Relaxed structures: KCN

Shear strain was applied to KCN between [001] and [100]. The strain is the decrease of the right angle between them, in hundredths of a radian. Only the atoms relaxed in the strained cells.

KCN (Pmmn), relaxed in r2SCAN+D3(BJ) (our DFT code):
{"group": "Pmmn", "origin": 2, "cell": {"a": 4.152, "b": 6.026, "c": 5.288}, "sites": [["C", "2b", 0.25, 0.75, 0.3618], ["K", "2a", 0.25, 0.25, 0.2235], ["N", "2b", 0.25, 0.75, 0.1408]]}

KCN (Pmmn), relaxed in LDA (SIESTA):
{"group": "Pmmn", "origin": 2, "cell": {"a": 4.012, "b": 5.826, "c": 5.169}, "sites": [["C", "2b", 0.25, 0.75, 0.3667], ["K", "2a", 0.25, 0.25, 0.2226], ["N", "2b", 0.25, 0.75, 0.1354]]}

KCN (Pmmn), +2.25% shear strain between [001] and [100], relaxed in r2SCAN (our DFT code):
{"group": "P2_1/m", "cell": {"a": 4.198, "b": 6.084, "c": 5.306, "beta": 91.29}, "sites": [["C", "2e", 0.2612, 0.75, 0.641], ["K", "2e", 0.2484, 0.25, 0.7754], ["N", "2e", 0.2419, 0.75, 0.8605]]}

KCN (Pmmn), +2.25% shear strain between [001] and [100], relaxed in PBEsol (our DFT code):
{"group": "P2_1/m", "cell": {"a": 4.155, "b": 6.074, "c": 5.272, "beta": 91.29}, "sites": [["C", "2e", 0.2599, 0.75, 0.6407], ["K", "2e", 0.2484, 0.25, 0.7721], ["N", "2e", 0.243, 0.75, 0.863]]}

KCN (Pmmn), +2.25% shear strain between [001] and [100], relaxed in r2SCAN+D3(BJ) (our DFT code):
{"group": "P2_1/m", "cell": {"a": 4.15, "b": 6.027, "c": 5.29, "beta": 91.29}, "sites": [["C", "2e", 0.2625, 0.75, 0.6389], ["K", "2e", 0.2482, 0.25, 0.7761], ["N", "2e", 0.2413, 0.75, 0.8588]]}

KCN (Pmmn), +2.25% shear strain between [001] and [100], relaxed in LDA (SIESTA):
{"group": "P2_1/m", "cell": {"a": 4.009, "b": 5.827, "c": 5.171, "beta": 91.29}, "sites": [["C", "2e", 0.2641, 0.75, 0.6335], ["K", "2e", 0.2459, 0.25, 0.7774], ["N", "2e", 0.2434, 0.75, 0.8638]]}

KCN (Pmmn), +4.5% shear strain between [001] and [100], relaxed in r2SCAN (our DFT code):
{"group": "P2_1/m", "cell": {"a": 4.198, "b": 6.084, "c": 5.307, "beta": 92.58}, "sites": [["C", "2e", 0.2719, 0.75, 0.6426], ["K", "2e", 0.2466, 0.25, 0.7747], ["N", "2e", 0.2342, 0.75, 0.8595]]}

KCN (Pmmn), +4.5% shear strain between [001] and [100], relaxed in PBEsol (our DFT code):
{"group": "P2_1/m", "cell": {"a": 4.156, "b": 6.074, "c": 5.273, "beta": 92.58}, "sites": [["C", "2e", 0.2698, 0.75, 0.6418], ["K", "2e", 0.2465, 0.25, 0.7717], ["N", "2e", 0.2363, 0.75, 0.8621]]}

KCN (Pmmn), +4.5% shear strain between [001] and [100], relaxed in r2SCAN+D3(BJ) (our DFT code):
{"group": "P2_1/m", "cell": {"a": 4.151, "b": 6.027, "c": 5.291, "beta": 92.58}, "sites": [["C", "2e", 0.2729, 0.75, 0.6403], ["K", "2e", 0.2463, 0.25, 0.7755], ["N", "2e", 0.2339, 0.75, 0.8578]]}

KCN (Pmmn), +4.5% shear strain between [001] and [100], relaxed in LDA (SIESTA):
{"group": "P2_1/m", "cell": {"a": 4.01, "b": 5.827, "c": 5.172, "beta": 92.58}, "sites": [["C", "2e", 0.2786, 0.75, 0.6345], ["K", "2e", 0.2411, 0.25, 0.7772], ["N", "2e", 0.2377, 0.75, 0.8621]]}

KCN (Pmmn), +6.75% shear strain between [001] and [100], relaxed in r2SCAN (our DFT code):
{"group": "P2_1/m", "cell": {"a": 4.2, "b": 6.084, "c": 5.309, "beta": 93.87}, "sites": [["C", "2e", 0.2817, 0.75, 0.6447], ["K", "2e", 0.2445, 0.25, 0.7739], ["N", "2e", 0.2278, 0.75, 0.858]]}

KCN (Pmmn), +6.75% shear strain between [001] and [100], relaxed in PBEsol (our DFT code):
{"group": "P2_1/m", "cell": {"a": 4.157, "b": 6.074, "c": 5.275, "beta": 93.87}, "sites": [["C", "2e", 0.2787, 0.75, 0.6435], ["K", "2e", 0.2445, 0.25, 0.7711], ["N", "2e", 0.2304, 0.75, 0.8607]]}

KCN (Pmmn), +6.75% shear strain between [001] and [100], relaxed in r2SCAN+D3(BJ) (our DFT code):
{"group": "P2_1/m", "cell": {"a": 4.153, "b": 6.027, "c": 5.292, "beta": 93.87}, "sites": [["C", "2e", 0.2835, 0.75, 0.6428], ["K", "2e", 0.2439, 0.25, 0.7745], ["N", "2e", 0.2273, 0.75, 0.8563]]}

KCN (Pmmn), +6.75% shear strain between [001] and [100], relaxed in LDA (SIESTA):
{"group": "P2_1/m", "cell": {"a": 4.011, "b": 5.827, "c": 5.173, "beta": 93.87}, "sites": [["C", "2e", 0.291, 0.75, 0.6362], ["K", "2e", 0.2371, 0.25, 0.7768], ["N", "2e", 0.2321, 0.75, 0.8598]]}
